Relaxed structures: WB2

One point defect at a time was put into WB2: B vacancy (site 1 of 3); B vacancy (site 3 of 3); W vacancy. The perfect cell has 48 atoms. Its lattice was held, and the atoms relaxed.

A neutral B vacancy (site 3 of 3) in WB2 (P63/mmc), 48-atom cell, relaxed in PBEsol (VASP):
{"group": "P-6m2", "cell": {"a": 6.008, "c": 13.941}, "sites": [["B", "1d", "1/3", "2/3", 0.5], ["B", "1e", "2/3", "1/3", 0], ["B", "1f", "2/3", "1/3", 0.5], ["B", "2g", 0, 0, 0.2248], ["B", "2h", "1/3", "2/3", 0.2722], ["B", "3j", 0.0028, 0.5014, 0], ["B", "3j", 0.1582, 0.3164, 0], ["B", "3k", 0.1668, 0.3335, 0.5], ["B", "3k", 0.3332, 0.1666, 0.5], ["B", "6n", 0.0004, 0.5002, 0.2257], ["B", "6n", 0.3328, 0.1664, 0.2719], ["W", "2g", 0, 0, 0.3851], ["W", "2h", "1/3", "2/3", 0.1137], ["W", "6n", 0.3299, 0.165, 0.1121], ["W", "6n", 0.5001, 0.0002, 0.3852]]}

A neutral W vacancy in WB2 (P63/mmc), 48-atom cell, relaxed in PBEsol (VASP):
{"group": "P3m1", "cell": {"a": 6.008, "c": 13.941}, "sites": [["B", "1a", 0, 0, 0.5215], ["B", "1a", 0, 0, 0.749], ["B", "1a", 0, 0, 0.982], ["B", "1b", "1/3", "2/3", 0.2498], ["B", "1b", "1/3", "2/3", 0.7507], ["B", "1c", "2/3", "1/3", 0.0264], ["B", "1c", "2/3", "1/3", 0.2517], ["B", "1c", "2/3", "1/3", 0.4767], ["B", "3d", 0.0006, 0.5003, 0.7517], ["B", "3d", 0.0007, 0.5004, 0.9793], ["B", "3d", 0.1648, 0.3295, 0.2463], ["B", "3d", 0.1666, 0.3331, 0.023], ["B", "3d", 0.1669, 0.3339, 0.4756], ["B", "3d", 0.3253, 0.1627, 0.2438], ["B", "3d", 0.333, 0.1665, 0.7504], ["B", "3d", 0.5001, 0.0001, 0.5227], ["W", "1a", 0, 0, 0.3601], ["W", "1c", "2/3", "1/3", 0.6363], ["W", "1c", "2/3", "1/3", 0.8663], ["W", "3d", 0.0044, 0.5022, 0.3644], ["W", "3d", 0.1644, 0.3288, 0.8663], ["W", "3d", 0.167, 0.334, 0.6358], ["W", "3d", 0.5007, 0.0013, 0.1388]]}
